AlInGa6Te6S2 (Cm)

AlInGa6Te6S2 was modelled from InGa3Te3S (P3m1; itself made from GaTe by substitution) by replacing 50% of the In by Al in an ordered pattern.

We optimised the atoms and lattice with plane-wave r2SCAN+D3(BJ) in VASP, keeping the symmetry. For comparison we relaxed it with the hybrid HSE06+D3 (VASP).

Computing times, on virtual CPUs of a shared Intel Xeon server
Method | k-points | One run
r2SCAN+D3(BJ) (VASP) | 6×6×6 | not given
r2SCAN+D3(BJ) (GPAW) | 6×6×6 | 56 min on 8 CPUs
HSE06+D3 (VASP) | 3×3×3 | not given
One run is the wall time to compute the 16-atom cell from scratch, at fixed geometry with those k-points, plus any analysis of its bands, orbitals and charges, which differs between methods. Semilocal runs correct the energies, forces and stresses of HSE06+D3 (VASP) for a coarse k-mesh, and a single run's time leaves them out.

Spin-orbit coupling is left out of the properties listed below, though the crystal holds Te. The formation energy's elemental references include the S8 molecule. HSE06+D3 (VASP): In tests on layered crystals, this functional mostly had a layer's own lattice within 1%, but put the layers 2 to 3% too far apart. The HSE06+D3 k-mesh is coarse, which can put its gap about 0.1 eV off.

Band gap (eV): r2SCAN+D3(BJ) gives 0.82, HSE06+D3 gives 1.34
Formation energy (eV/atom): r2SCAN+D3(BJ) gives −0.513
Volume per atom (Å³): r2SCAN+D3(BJ) gives 28.73, HSE06+D3 gives 29.29
Harmonic-mean electron mass (m_e): r2SCAN+D3(BJ) gives 0.421

In r2SCAN+D3(BJ) the gap is indirect. Rev-vdW-DF2 in the program VASP disagrees on the band gap, giving 0.38 eV. Local-orbital LDA in the program SIESTA disagrees on the band gap, giving 0.47 eV.

At 0 K, the machine-learned potential PET-OMat-S+D3(BJ) finds no imaginary vibration in a supercell of 64 atoms. Its r2SCAN+D3(BJ) energy of mixing from InGa3Te3S and AlGa3Te3S in the P3m1 structure is −8 meV/atom.

The crystal is monoclinic (Cm). Its primitive cell in fractional coordinates:
a, b, c = 3.986, 6.919, 17.146 Å; α, β, γ = 101.75°, 96.68°, 90°
S 0.1948 0.8807 0.3897
S 0.699 0.3461 0.398
Ga 0.5965 0.9297 0.193
Ga 0.0883 0.4236 0.1765
Ga 0.3361 0.0022 0.6722
Ga 0.8354 0.5017 0.6707
Ga 0.4087 0.0753 0.8174
Ga 0.908 0.5753 0.816
Al 0.6715 0.0104 0.343
In 0.1662 0.492 0.3324
Te 0.9473 0.2824 0.8945
Te 0.4471 0.7803 0.8943
Te 0.0545 0.7297 0.1091
Te 0.5526 0.211 0.1052
Te 0.7973 0.1288 0.5945
Te 0.2968 0.6307 0.5936